Orthorhombic HfZrNb2Si4 from first principles

HfZrNb2Si4 was modelled from HfZrTi2Si4 (Pmm2; itself made from TiSi by substitution) by replacing Ti by Nb.

How was it computed?
We optimised the atoms and lattice with plane-wave r2SCAN in VASP, keeping the symmetry. For comparison we relaxed it with PBEsol (VASP) and the machine-learned potential MACE-MPA-0.

Computing times, on virtual CPUs of a shared server
Method | k-points | One run
r2SCAN (VASP) | 9×5×7 | 5 min on 1 CPU
PBEsol (VASP) | 9×5×7 | 2.3 min on 1 CPU
MACE-MPA-0 | n/a | under 1 s on 1 CPU
One run is the wall time to compute the 8-atom cell from scratch, at fixed geometry with those k-points, plus any analysis of its bands, orbitals and charges, which differs between methods.

A machine-learned potential finds that this structure, once disturbed, distorts and gains at least 276 meV per atom. The density of states is a broadened average over interpolated bands, and can be 20% or more from the value at the Fermi level itself.

Where are the atoms?
The crystal is orthorhombic (Pmm2). Its primitive cell in extended XYZ format, in Å:
8
Lattice="3.6624 0 0 0 7.5329 0 0 0 4.9178" pbc="T T T"
Si 0 5.689 3.004
Si 0 1.843 3.004
Si 1.831 1.938 4.859
Si 1.831 5.595 4.859
Nb 0 3.766 4.912
Nb 1.831 0 2.977
Zr 0 0 0.558
Hf 1.831 3.766 2.413

What is known of its stability?
At 0 K, MACE-MPA-0 finds it unstable, with imaginary vibration at the zone centre (down to 36i cm⁻¹).

What does the calculation predict?
Formation energy (eV/atom): r2SCAN gives −0.454, PBEsol gives −0.515, MACE-MPA-0 gives −0.449
Volume per atom (Å³): r2SCAN gives 16.96, PBEsol gives 16.54, MACE-MPA-0 gives 16.75
Density of states at E_F (states/eV per atom): r2SCAN gives 0.40, PBEsol gives 0.46

It has no band gap in r2SCAN.